Relaxed structures: Ti4NbCN4

The amount of P in Ti4NbCN4 was varied, by putting it in place of one N atom (next to 6 Ti) in cells of 30 and 10 atoms. In each cell the atoms and the lattice relaxed.

Ti4NbCN4 (R-3m), relaxed in r2SCAN:
{"group": "R-3m", "cell": {"a": 3.022, "c": 37.387}, "sites": [["C", "3b", 0, 0, 0.5], ["N", "6c", 0, 0, 0.0999], ["N", "6c", 0, 0, 0.2971], ["Nb", "3a", 0, 0, 0], ["Ti", "6c", 0, 0, 0.1992], ["Ti", "6c", 0, 0, 0.401]]}

Ti4NbCN4 (R-3m), relaxed in PBEsol:
{"group": "R-3m", "cell": {"a": 3.004, "c": 37.08}, "sites": [["C", "3b", 0, 0, 0.5], ["N", "6c", 0, 0, 0.1], ["N", "6c", 0, 0, 0.2973], ["Nb", "3a", 0, 0, 0], ["Ti", "6c", 0, 0, 0.1994], ["Ti", "6c", 0, 0, 0.4011]]}

Ti4NbCN4 (R-3m), relaxed in HSE06:
{"group": "R-3m", "cell": {"a": 3.006, "c": 37.111}, "sites": [["C", "3b", 0, 0, 0.5], ["N", "6c", 0, 0, 0.0999], ["N", "6c", 0, 0, 0.2969], ["Nb", "3a", 0, 0, 0], ["Ti", "6c", 0, 0, 0.1992], ["Ti", "6c", 0, 0, 0.4007]]}

Ti4NbCN4 (R-3m), relaxed in HSEsol:
{"group": "R-3m", "cell": {"a": 2.988, "c": 36.878}, "sites": [["C", "3b", 0, 0, 0.5], ["N", "6c", 0, 0, 0.0999], ["N", "6c", 0, 0, 0.2969], ["Nb", "3a", 0, 0, 0], ["Ti", "6c", 0, 0, 0.1993], ["Ti", "6c", 0, 0, 0.4007]]}

P substituting for N (next to 6 Ti) in Ti4NbCN4 (R-3m), 8.33% P, relaxed in r2SCAN:
30
Lattice="4.6017 -2.6568 0.0005 4.6023 2.6578 0.0003 -1.5328 0.885 12.5752" pbc="T T T"
Nb 3.071 0.006 0.079
Nb 4.599 2.652 0.079
N 1.533 0.898 1.378
N 4.613 0.88 1.38
N 7.659 0.882 1.378
Ti 4.601 -0.878 2.538
Ti 3.073 1.769 2.54
Ti 6.129 1.769 2.538
N 0 0.003 3.732
N 3.066 -0.001 3.732
N 6.139 -0.001 3.742
Ti 1.535 0.887 4.999
Ti 4.604 0.885 5.019
Ti 7.67 0.885 4.999
C 4.603 -0.867 6.218
C 3.085 1.762 6.217
C 6.121 1.762 6.218
Ti 2.974 -0.057 7.415
Ti 6.236 -0.057 7.424
Ti 0.002 0.11 7.415
N 3.069 -1.772 8.81
N 1.535 0.885 8.81
P 4.602 0.886 8.815
Ti 4.597 -1.058 10.125
Ti 1.681 -0.795 10.125
Ti 2.924 1.855 10.138
N 3.101 0.013 11.309
N 6.101 0.021 11.302
N 4.607 2.623 11.309
Nb 4.604 0.885 12.568

P substituting for N (next to 6 Ti) in Ti4NbCN4 (R-3m), 8.33% P, relaxed in PBEsol:
30
Lattice="4.5691 -2.638 0.0006 4.5698 2.6391 0.0003 -1.5218 0.8786 12.4746" pbc="T T T"
Nb 6.095 -0.001 0.012
Nb 0 0.001 0.064
Nb 3.045 0 0.064
N 1.523 0.886 1.363
N 4.574 0.878 1.36
N 7.611 0.877 1.363
Ti 1.52 -0.877 2.525
Ti 4.566 -0.877 2.525
Ti 3.051 1.757 2.528
N 0 0.003 3.709
N 3.044 -0.001 3.71
N 6.095 -0.001 3.714
Ti 3.047 -1.759 4.955
Ti 1.524 0.879 4.954
Ti 4.571 0.879 4.965
C 4.57 -0.856 6.17
C 3.067 1.748 6.169
C 6.073 1.747 6.17
Ti 2.948 -0.059 7.362
Ti 6.195 -0.058 7.365
Ti 0.002 0.115 7.361
N 1.525 0.88 8.734
P 4.571 0.879 8.739
N 7.617 0.879 8.735
Ti 4.569 -1.044 10.05
Ti 1.666 -0.797 10.05
Ti 2.906 1.841 10.052
N 3.087 0.022 11.218
N 6.055 0.022 11.216
N 4.571 2.594 11.218

P substituting for N (next to 6 Ti) in Ti4NbCN4 (R-3m), 8.33% P, relaxed in HSE06:
30
Lattice="4.5711 -2.6391 0.0007 4.5703 2.6378 0.0004 -1.5223 0.8789 12.5099" pbc="T T T"
Nb 3.048 0.018 0.087
Nb 4.555 2.628 0.087
N 1.515 0.895 1.385
N 4.592 0.866 1.385
N 7.6 0.878 1.386
Ti 4.572 -0.869 2.518
Ti 3.054 1.754 2.515
Ti 6.085 1.751 2.518
N 0 0.003 3.714
N 3.044 -0.002 3.714
N 6.095 -0.002 3.729
Ti 1.525 0.883 4.974
Ti 4.572 0.878 4.994
Ti 7.615 0.875 4.975
C 4.571 -0.86 6.186
C 3.064 1.749 6.185
C 6.077 1.748 6.186
Ti 2.951 -0.056 7.373
Ti 6.196 -0.06 7.392
Ti 0 0.111 7.373
N 3.051 -1.759 8.76
N 1.525 0.876 8.76
P 4.569 0.879 8.772
Ti 4.565 -1.066 10.069
Ti 1.682 -0.782 10.069
Ti 2.905 1.84 10.112
N 3.082 0.007 11.243
N 6.055 0.022 11.217
N 4.582 2.604 11.243
Nb 4.586 0.87 12.486

P substituting for N (next to 6 Ti) in Ti4NbCN4 (R-3m), 8.33% P, relaxed in HSEsol:
30
Lattice="4.5433 -2.6231 0.0008 4.5433 2.6231 0.0004 -1.5129 0.8735 12.4217" pbc="T T T"
Nb 3.032 0.007 0.081
Nb 4.539 2.616 0.081
N 1.512 0.89 1.374
N 4.559 0.865 1.376
N 7.558 0.869 1.375
Ti 4.542 -0.867 2.499
Ti 3.037 1.744 2.501
Ti 6.051 1.746 2.499
N 0 0.003 3.689
N 3.026 -0.002 3.689
N 6.061 -0.002 3.7
Ti 1.516 0.876 4.938
Ti 7.571 0.873 4.938
Ti 4.545 0.874 4.953
C 4.544 -0.854 6.143
C 3.047 1.738 6.142
C 6.041 1.738 6.143
Ti 2.934 -0.057 7.326
Ti 6.158 -0.058 7.338
Ti 0.002 0.111 7.326
N 3.03 -1.749 8.699
N 1.516 0.874 8.699
P 4.543 0.875 8.707
Ti 4.538 -1.048 10.01
Ti 1.662 -0.783 10.009
Ti 2.886 1.831 10.027
N 6.02 0.022 11.147
N 3.066 0.013 11.157
N 4.551 2.584 11.157
Nb 4.548 0.872 12.408

P substituting for N (next to 6 Ti) in Ti4NbCN4 (R-3m), 25% P, relaxed in r2SCAN:
10
Lattice="-3.1 0 0 1.55 -2.6847 0 1.55 0.8949 13.167" pbc="T T T"
Nb 0 0 0.153
N 0 -1.79 1.491
Ti -1.55 -0.895 2.714
N 0 0 3.833
Ti 0 -1.79 5.078
C -1.55 -0.895 6.33
Ti 0 0 7.43
P 0 -1.79 9.222
Ti 1.55 -0.895 10.987
N 0 0 12.012

P substituting for N (next to 6 Ti) in Ti4NbCN4 (R-3m), 25% P, relaxed in PBEsol:
10
Lattice="-3.0736 0 0 1.5368 -2.6618 0 1.5368 0.8873 13.1001" pbc="T T T"
Nb 0 0 0.16
N 0 -1.775 1.482
Ti -1.537 -0.887 2.704
N 0 0 3.816
Ti 0 -1.775 5.039
C -1.537 -0.887 6.288
Ti 0 0 7.38
P 0 -1.775 9.172
Ti 1.537 -0.887 10.944
N 0 0 11.965

P substituting for N (next to 6 Ti) in Ti4NbCN4 (R-3m), 25% P, relaxed in HSE06:
10
Lattice="-3.0814 0 0 1.5407 -2.6686 0 1.5407 0.8895 13.0773" pbc="T T T"
Nb 0 0 0.149
N 0 -1.779 1.489
Ti -1.541 -0.89 2.698
N 0 0 3.805
Ti 0 -1.779 5.041
C -1.541 -0.89 6.289
Ti 0 0 7.374
P 0 -1.779 9.158
Ti 1.541 -0.89 10.921
N 0 0 11.923

P substituting for N (next to 6 Ti) in Ti4NbCN4 (R-3m), 25% P, relaxed in HSEsol:
10
Lattice="-3.0616 0 0 1.5308 -2.6514 0 1.5308 0.8838 13.0013" pbc="T T T"
Nb 0 0 0.15
N 0 -1.768 1.482
Ti -1.531 -0.884 2.685
N 0 0 3.785
Ti 0 -1.768 5.007
C -1.531 -0.884 6.25
Ti 0 0 7.329
P 0 -1.768 9.103
Ti 1.531 -0.884 10.859
N 0 0 11.855
